NbRhPtCu (I-4m2)

The starting structure is a calculated one from the Alexandria database (agm005181639).

r2SCAN: meta-GGA DFT (our DFT code), gave the structure
HSE06: hybrid DFT (our DFT code), relaxed for itself

Computing times, on virtual CPUs of a shared Intel Xeon server
Method | k-points | One run
r2SCAN (our DFT code) | 12×12×12 | 1.7 min on 1 CPU
rMS-RPBEl (VASP) | 12×12×12 | not given
r2SCAN+SOC (our DFT code) | 12×12×12 | 4.6 min on 1 CPU
HSE06 (our DFT code) | 10×10×10 | 89 s on 6 CPUs
One run is the wall time to compute the 4-atom cell from scratch, at fixed geometry with those k-points, plus any analysis of its bands, orbitals and charges, which differs between methods.

The plasma energy is the unscreened one, from the bands' slopes on the Fermi surface, which was sampled on a fine grid of its own, and not on the k-mesh. It is not the plasmon's energy, which is shifted by transitions between bands. Among metals that have been measured, Drude fits to optical data mostly come within 10% of such values for simple and noble metals. They are up to about 40% lower for transition metals and their compounds, and lower still for strongly correlated ones. The mean over directions is a root mean square. Spin-orbit coupling can matter with Pt: in tests on metals with 5d elements, it lowered the plasma energy by 5% typically and 17% at most. The resistivity is only the part that phonons cause in a perfect, ordered crystal, by the Boltzmann equation with harmonic phonons and no thermal expansion. In tests, half of 74 compounds measured 1.1 to 2 times r2SCAN's value, or 1.2 to 2.1 times PBEsol's, in part from their defects. A quarter measured more, carbides often several times as much, and a few about a third less than was computed. Spin-orbit coupling is left out, and can matter with Pt: in tests with Ta, W, Re, Ir and Pt, leaving it out put the resistivity 4 to 36% low. The mean over directions is the inverse of the mean conductivity, and is near a polycrystal's value. HSE06 tends to make a metal's bands too wide and its moments too large, so a GGA is often nearer to measurement.

The crystal is tetragonal (I-4m2). Its primitive cell in JSON:
{"lattice_angstrom": [[-1.9673, 1.9673, 3.7396], [1.9673, -1.9673, 3.7396], [1.9673, 1.9673, -3.7396]], "species": ["Cu", "Nb", "Rh", "Pt"], "fractional": [[0.5, 0.5, 0.0], [0.0, 0.0, 0.0], [0.25, 0.75, 0.5], [0.75, 0.25, 0.5]]}

At 0 K, r2SCAN finds no imaginary vibration in a supercell of 500 atoms.

Formation energy (eV/atom): r2SCAN gives −0.549, HSE06 gives −0.635
Volume per atom (Å³): r2SCAN gives 14.47, HSE06 gives 14.37
Resistivity from phonons at 300 K (mean over directions), in μΩ cm: r2SCAN gives 10.0
Drude plasma energy (mean over directions), in eV: r2SCAN gives 5.20

It has no band gap in r2SCAN. It has none in HSE06 either.